Relaxed structures: W3MoS7Te

Sheets with different numbers of (100) layers were taken from layered W3MoS7Te, stacked as in the bulk. Indices refer to the conventional cell of the ordered crystal (Cm). Each sheet stands free in vacuum, and its atoms and in-plane lattice relaxed.

W3MoS7Te (Cm), relaxed in PBE+D3(BJ) (VASP):
{"group": "Cm", "cell": {"a": 12.591, "b": 3.201, "c": 11.035, "beta": 97.71}, "sites": [["Mo", "2a", 0.4958, 0, 0.2521], ["S", "2a", 0.1212, 0, 0.3521], ["S", "2a", 0.1229, 0.5, 0.1084], ["S", "2a", 0.1234, 0.5, 0.5952], ["S", "2a", 0.3699, 0.5, 0.3141], ["S", "2a", 0.3714, 0, 0.5629], ["S", "2a", 0.373, 0, 0.0655], ["S", "2a", 0.3811, 0.5, 0.8135], ["Te", "2a", 0.1571, 0, 0.8582], ["W", "2a", 0.0011, 0.5, 0.7446], ["W", "2a", 0.496, 0.5, 0.4975], ["W", "2a", 0.4993, 0.5, 0.0046]]}

A sheet of W3MoS7Te (Cm), 1 layer, relaxed in r2SCAN+D3(BJ) (VASP):
12
Lattice="11.0899 0 0 0 3.2186 0 0 0 16.5834" pbc="T T F"
S 7.386 0 6.491
S 4.608 1.609 6.531
S 10.19 1.609 6.556
S 1.848 0 6.662
Mo 8.295 1.609 8.048
W 5.566 0 8.058
W 11.041 0 8.144
W 2.821 1.609 8.154
S 7.392 0 9.596
S 4.71 1.609 9.634
S 10.077 1.609 9.651
Te 1.844 0 10.106

A sheet of W3MoS7Te (Cm), 1 layer, relaxed in PBE+D3(BJ) (VASP):
12
Lattice="11.0294 0 0 0 3.203 0 0 0 16.5834" pbc="T T F"
S 7.35 0 6.482
S 4.584 1.602 6.517
S 10.132 1.602 6.543
S 1.836 0 6.638
W 5.534 0 8.06
W 10.983 0 8.143
W 2.802 1.602 8.147
Mo 8.252 1.602 8.051
S 7.355 0 9.611
S 4.68 1.602 9.65
S 10.024 1.602 9.666
Te 1.833 0 10.122

A sheet of W3MoS7Te (Cm), 2 layers, relaxed in r2SCAN+D3(BJ) (VASP):
24
Lattice="11.0913 0 0 0 3.218 0 0 0 22.8221" pbc="T T F"
S 7.409 0 6.41
S 4.643 1.609 6.428
S 1.859 0 6.537
S 10.194 1.609 6.455
W 5.585 0 7.967
W 11.057 0 8.032
W 2.842 1.609 8.027
Mo 8.313 1.609 7.967
S 7.405 0 9.517
S 4.714 1.609 9.535
S 10.109 1.609 9.554
Te 1.868 0 9.967
S 8.211 1.609 12.823
S 5.435 0 12.868
S 11.009 0 12.896
S 2.692 1.609 13.024
Mo 9.119 0 14.385
W 6.395 1.609 14.394
W 3.659 0 14.509
W 0.779 1.609 14.481
S 8.22 1.609 15.932
S 5.549 0 15.978
S 10.904 0 15.986
Te 2.668 1.609 16.453

A sheet of W3MoS7Te (Cm), 2 layers, relaxed in PBE+D3(BJ) (VASP):
24
Lattice="11.031 0 0 0 3.2022 0 0 0 22.8221" pbc="T T F"
S 7.368 0 6.497
S 4.618 1.601 6.506
S 10.126 1.601 6.531
S 1.842 0 6.6
W 5.548 0 8.064
W 10.993 0 8.116
W 2.819 1.601 8.106
Mo 8.264 1.601 8.066
S 7.363 0 9.628
S 4.675 1.601 9.643
S 10.056 1.601 9.658
Te 1.853 0 10.065
S 8.173 1.601 12.723
S 5.411 0 12.765
S 10.947 0 12.79
S 2.688 1.601 12.915
Mo 9.074 0 14.296
W 6.364 1.601 14.307
W 3.643 0 14.416
W 0.782 1.601 14.384
S 5.522 0 15.906
S 10.852 0 15.906
S 8.185 1.601 15.857
Te 2.655 1.601 16.379
